Relaxed structures: Nb4Pt4S15Br

A second Br atom was put on S sites at different distances from the first, in Br-doped NbPtS4. All runs used one cell of 24 atoms, in which the atoms and the lattice relaxed.

Nb4Pt4S15Br (P3m1), relaxed in r2SCAN+D3(BJ) (our DFT code):
{"group": "P3m1", "cell": {"a": 6.999, "c": 11.131}, "sites": [["Br", "1a", 0, 0, 0.1299], ["Nb", "1b", "1/3", "2/3", 0.9886], ["Nb", "3d", 0.3883, 0.1941, 0.9966], ["Pt", "1b", "1/3", "2/3", 0.5007], ["Pt", "3d", 0.3333, 0.1667, 0.5026], ["S", "1a", 0, 0, 0.6153], ["S", "1c", "2/3", "1/3", 0.3898], ["S", "1c", "2/3", "1/3", 0.8418], ["S", "3d", 0.0026, 0.5013, 0.6144], ["S", "3d", 0.0053, 0.5027, 0.134], ["S", "3d", 0.1653, 0.3305, 0.8742], ["S", "3d", 0.1661, 0.3322, 0.3895]]}

Nb4Pt4S15Br (P3m1), relaxed in rVV10 (VASP):
{"group": "P3m1", "cell": {"a": 7.115, "c": 11.117}, "sites": [["Br", "1a", 0, 0, 0.133], ["Nb", "1b", "1/3", "2/3", 0.9872], ["Nb", "3d", 0.3887, 0.1944, 0.9973], ["Pt", "1b", "1/3", "2/3", 0.5005], ["Pt", "3d", 0.3334, 0.1667, 0.5022], ["S", "1a", 0, 0, 0.6174], ["S", "1c", "2/3", "1/3", 0.3869], ["S", "1c", "2/3", "1/3", 0.8404], ["S", "3d", 0.0026, 0.5013, 0.6165], ["S", "3d", 0.0051, 0.5025, 0.1357], ["S", "3d", 0.1651, 0.3302, 0.873], ["S", "3d", 0.1663, 0.3326, 0.3868]]}

Nb4Pt4S15Br (P3m1), relaxed in rev-vdW-DF2 (CP2K):
{"group": "P3m1", "cell": {"a": 7.017, "c": 10.972}, "sites": [["Br", "1a", 0, 0, 0.1334], ["Nb", "1b", "1/3", "2/3", 0.9904], ["Nb", "3d", 0.3873, 0.1937, 0.9958], ["Pt", "1b", "1/3", "2/3", 0.5007], ["Pt", "3d", 0.3334, 0.1667, 0.5026], ["S", "1a", 0, 0, 0.619], ["S", "1c", "2/3", "1/3", 0.386], ["S", "1c", "2/3", "1/3", 0.8382], ["S", "3d", 0.0029, 0.5014, 0.618], ["S", "3d", 0.0038, 0.5019, 0.137], ["S", "3d", 0.1652, 0.3304, 0.8713], ["S", "3d", 0.1663, 0.3326, 0.386]]}

Nb2Pt2S7Br (Cm), close pair, relaxed in r2SCAN+D3(BJ) (our DFT code):
{"group": "Cm", "cell": {"a": 12.133, "b": 7.013, "c": 11.129, "beta": 90.21}, "sites": [["Br", "2a", 0.1637, 0.5, 0.8762], ["Br", "2a", 0.3354, 0.5, 0.6304], ["Nb", "2a", 0.4702, 0, 0.0103], ["Nb", "2a", 0.4966, 0.5, 0.0164], ["Nb", "4b", 0.2617, 0.2062, 0.008], ["Pt", "2a", 0.0022, 0.5, 0.4911], ["Pt", "2a", 0.0058, 0, 0.4907], ["Pt", "4b", 0.2504, 0.2445, 0.488], ["S", "2a", 0.1613, 0, 0.8696], ["S", "2a", 0.1668, 0, 0.3777], ["S", "2a", 0.1679, 0.5, 0.3778], ["S", "2a", 0.3301, 0.5, 0.1301], ["S", "2a", 0.3317, 0, 0.1634], ["S", "2a", 0.3353, 0, 0.6036], ["S", "4b", 0.0827, 0.2505, 0.1316], ["S", "4b", 0.0865, 0.2507, 0.6043], ["S", "4b", 0.4158, 0.2525, 0.8708], ["S", "4b", 0.4195, 0.2514, 0.3787]]}

Nb2Pt2S7Br (Cm), close pair, relaxed in rVV10 (VASP):
{"group": "Cm", "cell": {"a": 12.333, "b": 7.133, "c": 11.187, "beta": 90.34}, "sites": [["Br", "2a", 0.1635, 0.5, 0.365], ["Br", "2a", 0.3372, 0.5, 0.1266], ["Nb", "2a", 0.0032, 0.5, 0.9828], ["Nb", "2a", 0.0302, 0, 0.9908], ["Nb", "4b", 0.2386, 0.2062, 0.9931], ["Pt", "2a", 0.4937, 0, 0.509], ["Pt", "2a", 0.4976, 0.5, 0.5079], ["Pt", "4b", 0.2494, 0.2444, 0.5114], ["S", "2a", 0.1645, 0, 0.3939], ["S", "2a", 0.1686, 0, 0.8367], ["S", "2a", 0.1702, 0.5, 0.8704], ["S", "2a", 0.3319, 0.5, 0.6232], ["S", "2a", 0.3334, 0, 0.6242], ["S", "2a", 0.3392, 0, 0.1318], ["S", "4b", 0.0805, 0.2514, 0.6222], ["S", "4b", 0.0847, 0.2523, 0.1302], ["S", "4b", 0.4131, 0.2503, 0.3934], ["S", "4b", 0.4171, 0.251, 0.8685]]}

Nb2Pt2S7Br (Cm), close pair, relaxed in rev-vdW-DF2 (CP2K):
{"group": "Cm", "cell": {"a": 12.16, "b": 7.032, "c": 11.065, "beta": 90.33}, "sites": [["Br", "2a", 0.1629, 0.5, 0.8747], ["Br", "2a", 0.3358, 0.5, 0.6339], ["Nb", "2a", 0.4705, 0, 0.0116], ["Nb", "2a", 0.4968, 0.5, 0.0156], ["Nb", "4b", 0.2614, 0.2076, 0.0093], ["Pt", "2a", 0.0022, 0.5, 0.4905], ["Pt", "2a", 0.006, 0, 0.4896], ["Pt", "4b", 0.2506, 0.2448, 0.4872], ["S", "2a", 0.1616, 0, 0.8684], ["S", "2a", 0.167, 0, 0.3734], ["S", "2a", 0.1678, 0.5, 0.3744], ["S", "2a", 0.3299, 0.5, 0.1324], ["S", "2a", 0.3313, 0, 0.1659], ["S", "2a", 0.3354, 0, 0.6058], ["S", "4b", 0.0829, 0.2511, 0.134], ["S", "4b", 0.0868, 0.2504, 0.6063], ["S", "4b", 0.4153, 0.2515, 0.8698], ["S", "4b", 0.4194, 0.2516, 0.3754]]}

Nb2Pt2S7Br (P3m1), middle pair, relaxed in r2SCAN+D3(BJ) (our DFT code):
{"group": "P3m1", "cell": {"a": 7.01, "c": 11.135}, "sites": [["Br", "1a", 0, 0, 0.1261], ["Br", "1c", "2/3", "1/3", 0.3697], ["Nb", "1b", "1/3", "2/3", 0.9845], ["Nb", "3d", 0.39, 0.195, 0.9928], ["Pt", "1b", "1/3", "2/3", 0.505], ["Pt", "3d", 0.3257, 0.1629, 0.5106], ["S", "1a", 0, 0, 0.6212], ["S", "1c", "2/3", "1/3", 0.8384], ["S", "3d", 0.0042, 0.5021, 0.62], ["S", "3d", 0.0062, 0.5031, 0.1304], ["S", "3d", 0.1651, 0.3302, 0.8702], ["S", "3d", 0.1655, 0.3309, 0.3944]]}

Nb2Pt2S7Br (P3m1), middle pair, relaxed in rVV10 (VASP):
{"group": "P3m1", "cell": {"a": 7.127, "c": 11.188}, "sites": [["Br", "1a", 0, 0, 0.1289], ["Br", "1c", "2/3", "1/3", 0.3655], ["Nb", "1b", "1/3", "2/3", 0.9836], ["Nb", "3d", 0.3899, 0.1949, 0.9933], ["Pt", "1b", "1/3", "2/3", 0.5048], ["Pt", "3d", 0.3252, 0.1626, 0.5104], ["S", "1a", 0, 0, 0.6237], ["S", "1c", "2/3", "1/3", 0.8378], ["S", "3d", 0.004, 0.502, 0.6214], ["S", "3d", 0.0059, 0.503, 0.1311], ["S", "3d", 0.1648, 0.3297, 0.87], ["S", "3d", 0.1655, 0.3311, 0.3923]]}

Nb2Pt2S7Br (P3m1), middle pair, relaxed in rev-vdW-DF2 (CP2K):
{"group": "P3m1", "cell": {"a": 7.026, "c": 11.063}, "sites": [["Br", "1a", 0, 0, 0.1283], ["Br", "1c", "2/3", "1/3", 0.3662], ["Nb", "1b", "1/3", "2/3", 0.9851], ["Nb", "3d", 0.3884, 0.1942, 0.9911], ["Pt", "1b", "1/3", "2/3", 0.5059], ["Pt", "3d", 0.3259, 0.1629, 0.5119], ["S", "1a", 0, 0, 0.626], ["S", "1c", "2/3", "1/3", 0.8355], ["S", "3d", 0.0043, 0.5021, 0.6238], ["S", "3d", 0.0053, 0.5027, 0.131], ["S", "3d", 0.1648, 0.3295, 0.8673], ["S", "3d", 0.1654, 0.3309, 0.3925]]}

Nb2Pt2S7Br (Cm), far pair, relaxed in r2SCAN+D3(BJ) (our DFT code):
{"group": "Cm", "cell": {"a": 12.147, "b": 7.011, "c": 11.127, "beta": 90.5}, "sites": [["Br", "2a", 0.1603, 0.5, 0.366], ["Br", "2a", 0.1673, 0, 0.8669], ["Nb", "2a", 0.0001, 0.5, 0.0079], ["Nb", "2a", 0.4727, 0.5, 0.9979], ["Nb", "4b", 0.2665, 0.2918, 0.9992], ["Pt", "2a", 0.4955, 0, 0.5073], ["Pt", "2a", 0.4987, 0.5, 0.5028], ["Pt", "4b", 0.2508, 0.2444, 0.506], ["S", "2a", 0.1642, 0.5, 0.8627], ["S", "2a", 0.1652, 0, 0.3906], ["S", "2a", 0.3335, 0.5, 0.6164], ["S", "2a", 0.3339, 0, 0.1225], ["S", "2a", 0.3345, 0, 0.6175], ["S", "2a", 0.3365, 0.5, 0.1541], ["S", "4b", 0.0831, 0.2482, 0.6167], ["S", "4b", 0.0859, 0.2477, 0.1207], ["S", "4b", 0.4149, 0.2478, 0.3911], ["S", "4b", 0.4175, 0.2452, 0.8601]]}

Nb2Pt2S7Br (Cm), far pair, relaxed in rVV10 (VASP):
{"group": "Cm", "cell": {"a": 12.354, "b": 7.128, "c": 11.176, "beta": 90.56}, "sites": [["Br", "2a", 0.1595, 0.5, 0.3622], ["Br", "2a", 0.1676, 0, 0.8645], ["Nb", "2a", 0.473, 0.5, 0.9979], ["Nb", "2a", 0.4994, 0, 0.009], ["Nb", "4b", 0.2669, 0.2919, 0.9989], ["Pt", "2a", 0.4951, 0, 0.5075], ["Pt", "2a", 0.4986, 0.5, 0.503], ["Pt", "4b", 0.2507, 0.2442, 0.5066], ["S", "2a", 0.1648, 0.5, 0.8622], ["S", "2a", 0.1651, 0, 0.3891], ["S", "2a", 0.3333, 0.5, 0.6184], ["S", "2a", 0.3337, 0, 0.1233], ["S", "2a", 0.3351, 0, 0.6204], ["S", "2a", 0.337, 0.5, 0.1551], ["S", "4b", 0.0831, 0.2485, 0.6186], ["S", "4b", 0.0863, 0.2475, 0.1207], ["S", "4b", 0.4144, 0.2479, 0.3895], ["S", "4b", 0.4175, 0.2455, 0.8594]]}

Nb2Pt2S7Br (Cm), far pair, relaxed in rev-vdW-DF2 (CP2K):
{"group": "Cm", "cell": {"a": 12.183, "b": 7.027, "c": 11.05, "beta": 90.51}, "sites": [["Br", "2a", 0.1601, 0.5, 0.3624], ["Br", "2a", 0.1674, 0, 0.8639], ["Nb", "2a", 0.4735, 0.5, 0.9983], ["Nb", "2a", 0.4994, 0, 0.0058], ["Nb", "4b", 0.2662, 0.2912, 0.9993], ["Pt", "2a", 0.4955, 0, 0.5082], ["Pt", "2a", 0.4988, 0.5, 0.5033], ["Pt", "4b", 0.2508, 0.2447, 0.5069], ["S", "2a", 0.1649, 0.5, 0.8603], ["S", "2a", 0.1653, 0, 0.3883], ["S", "2a", 0.3336, 0, 0.1239], ["S", "2a", 0.3336, 0.5, 0.6199], ["S", "2a", 0.3347, 0, 0.6216], ["S", "2a", 0.3371, 0.5, 0.1559], ["S", "4b", 0.0831, 0.2485, 0.6199], ["S", "4b", 0.0862, 0.2472, 0.1215], ["S", "4b", 0.4147, 0.2477, 0.3887], ["S", "4b", 0.4171, 0.2463, 0.8576]]}
